Relaxed structures: AlTaO4

A uniaxial stress strained AlTaO4 along [010]. Positive strain is tensile. The atoms and the rest of the lattice relaxed, so that the only stress is the imposed one.

AlTaO4 (C2/m), -0.75% uniaxial strain along [010], relaxed in r2SCAN (VASP):
{"group": "C2/m", "cell": {"a": 12.175, "b": 3.753, "c": 6.473, "beta": 107.8}, "sites": [["Al", "4i", 0.2004, 0, 0.821], ["O", "4i", 0.0577, 0, 0.8649], ["O", "4i", 0.1408, 0, 0.5268], ["O", "4i", 0.1426, 0.5, 0.2025], ["O", "4i", 0.2375, 0.5, 0.8579], ["Ta", "4i", 0.1055, 0, 0.234]]}

AlTaO4 (C2/m), -0.75% uniaxial strain along [010], relaxed in PBEsol (VASP):
{"group": "C2/m", "cell": {"a": 12.202, "b": 3.757, "c": 6.468, "beta": 107.84}, "sites": [["Al", "4i", 0.2002, 0, 0.8204], ["O", "4i", 0.0575, 0, 0.8654], ["O", "4i", 0.1406, 0, 0.5255], ["O", "4i", 0.1425, 0.5, 0.202], ["O", "4i", 0.2376, 0.5, 0.8575], ["Ta", "4i", 0.1056, 0, 0.232]]}

AlTaO4 (C2/m), -1.5% uniaxial strain along [010], relaxed in r2SCAN (VASP):
{"group": "C2/m", "cell": {"a": 12.212, "b": 3.725, "c": 6.483, "beta": 107.9}, "sites": [["Al", "4i", 0.1998, 0, 0.821], ["O", "4i", 0.0575, 0, 0.865], ["O", "4i", 0.1402, 0, 0.5268], ["O", "4i", 0.1433, 0.5, 0.2024], ["O", "4i", 0.2374, 0.5, 0.8577], ["Ta", "4i", 0.1052, 0, 0.2344]]}

AlTaO4 (C2/m), -1.5% uniaxial strain along [010], relaxed in PBEsol (VASP):
{"group": "C2/m", "cell": {"a": 12.24, "b": 3.729, "c": 6.478, "beta": 107.92}, "sites": [["Al", "4i", 0.1995, 0, 0.8203], ["O", "4i", 0.0573, 0, 0.8656], ["O", "4i", 0.14, 0, 0.5255], ["O", "4i", 0.1433, 0.5, 0.2021], ["O", "4i", 0.2376, 0.5, 0.8573], ["Ta", "4i", 0.1053, 0, 0.2323]]}

AlTaO4 (C2/m), -2.25% uniaxial strain along [010], relaxed in r2SCAN (VASP):
{"group": "C2/m", "cell": {"a": 12.251, "b": 3.696, "c": 6.494, "beta": 108.0}, "sites": [["Al", "4i", 0.1991, 0, 0.8209], ["O", "4i", 0.0574, 0, 0.8652], ["O", "4i", 0.1395, 0, 0.5268], ["O", "4i", 0.144, 0.5, 0.2024], ["O", "4i", 0.2373, 0.5, 0.8574], ["Ta", "4i", 0.1048, 0, 0.2348]]}

AlTaO4 (C2/m), -2.25% uniaxial strain along [010], relaxed in PBEsol (VASP):
{"group": "C2/m", "cell": {"a": 12.279, "b": 3.7, "c": 6.488, "beta": 108.02}, "sites": [["Al", "4i", 0.1989, 0, 0.8202], ["O", "4i", 0.0572, 0, 0.8658], ["O", "4i", 0.1393, 0, 0.5254], ["O", "4i", 0.1441, 0.5, 0.202], ["O", "4i", 0.2375, 0.5, 0.857], ["Ta", "4i", 0.1049, 0, 0.2327]]}

AlTaO4 (C2/m), -2.25% uniaxial strain along [010], other dimensions held, relaxed in r2SCAN (VASP):
{"group": "C2/m", "cell": {"a": 12.14, "b": 3.696, "c": 6.463, "beta": 107.7}, "sites": [["Al", "4i", 0.1998, 0, 0.8212], ["O", "4i", 0.058, 0, 0.8661], ["O", "4i", 0.1394, 0, 0.5276], ["O", "4i", 0.1435, 0.5, 0.2023], ["O", "4i", 0.2368, 0.5, 0.857], ["Ta", "4i", 0.1048, 0, 0.2351]]}

AlTaO4 (C2/m), -2.25% uniaxial strain along [010], other dimensions held, relaxed in PBEsol (VASP):
{"group": "C2/m", "cell": {"a": 12.166, "b": 3.7, "c": 6.458, "beta": 107.74}, "sites": [["Al", "4i", 0.1995, 0, 0.8205], ["O", "4i", 0.0579, 0, 0.8668], ["O", "4i", 0.1391, 0, 0.5263], ["O", "4i", 0.1436, 0.5, 0.2019], ["O", "4i", 0.2369, 0.5, 0.8565], ["Ta", "4i", 0.1049, 0, 0.2331]]}
